Relaxed structures: KrF2

In KrF2, every F atom was replaced by H or Cl. Each began in the structure of KrF2, and the atoms and the lattice relaxed within its symmetry.

KrF2 (P42/mnm), relaxed in vdW-DF3-opt2 (Quantum ESPRESSO):
{"group": "P4_2/mnm", "cell": {"a": 4.544, "c": 5.748}, "sites": [["F", "4f", 0.2012, 0.7988, 0.5], ["Kr", "2a", 0, 0, 0]]}

KrH2 (P42/mnm), unstable to distortion according to a learned potential, relaxed in rVV10 (our DFT code):
{"group": "P4_2/mnm", "cell": {"a": 4.734, "c": 6.695}, "sites": [["H", "4f", 0.0558, 0.9442, 0.5], ["Kr", "2a", 0, 0, 0]]}

KrH2 (P42/mnm), unstable to distortion according to a learned potential, relaxed in BEEF-vdW (VASP):
{"group": "P4_2/mnm", "cell": {"a": 4.987, "c": 6.988}, "sites": [["H", "4f", 0.0521, 0.9479, 0.5], ["Kr", "2a", 0, 0, 0]]}

KrCl2 (P42/mnm), unstable to distortion according to a learned potential, relaxed in rVV10 (our DFT code):
{"group": "P4_2/mnm", "cell": {"a": 5.842, "c": 7.148}, "sites": [["Cl", "4f", 0.1233, 0.8767, 0.5], ["Kr", "2a", 0, 0, 0]]}

KrCl2 (P42/mnm), unstable to distortion according to a learned potential, relaxed in vdW-DF3-opt2 (Quantum ESPRESSO):
{"group": "P4_2/mnm", "cell": {"a": 5.853, "c": 7.203}, "sites": [["Cl", "4f", 0.1224, 0.8776, 0.5], ["Kr", "2a", 0, 0, 0]]}

KrCl2 (P42/mnm), unstable to distortion according to a learned potential, relaxed in BEEF-vdW (VASP):
{"group": "P4_2/mnm", "cell": {"a": 6.205, "c": 7.653}, "sites": [["Cl", "4f", 0.1141, 0.8859, 0.5], ["Kr", "2a", 0, 0, 0]]}
